Relaxed structures: Co4GeSi3

Hydrostatic pressure was applied to Co4GeSi3. The atoms and the lattice relaxed at each pressure.

Co4GeSi3 (R3), at 4 GPa, relaxed in LDA (VASP):
{"group": "R3", "cell": {"a": 6.183, "c": 7.619}, "sites": [["Co", "3a", 0, 0, 0.6484], ["Co", "9b", 0.0232, 0.7614, 0.1166], ["Ge", "3a", 0, 0, 0.3436], ["Si", "9b", 0.1079, 0.3977, 0.5528]]}

Co4GeSi3 (R3), at 8 GPa, relaxed in LDA (VASP):
{"group": "R3", "cell": {"a": 6.152, "c": 7.582}, "sites": [["Co", "3a", 0, 0, 0.6488], ["Co", "9b", 0.024, 0.7618, 0.1165], ["Ge", "3a", 0, 0, 0.3438], ["Si", "9b", 0.1077, 0.3977, 0.5527]]}

Co4GeSi3 (R3), at 16 GPa, relaxed in LDA (VASP):
{"group": "R3", "cell": {"a": 6.096, "c": 7.515}, "sites": [["Co", "3a", 0, 0, 0.6494], ["Co", "9b", 0.0252, 0.7624, 0.1162], ["Ge", "3a", 0, 0, 0.3441], ["Si", "9b", 0.1073, 0.3978, 0.5526]]}
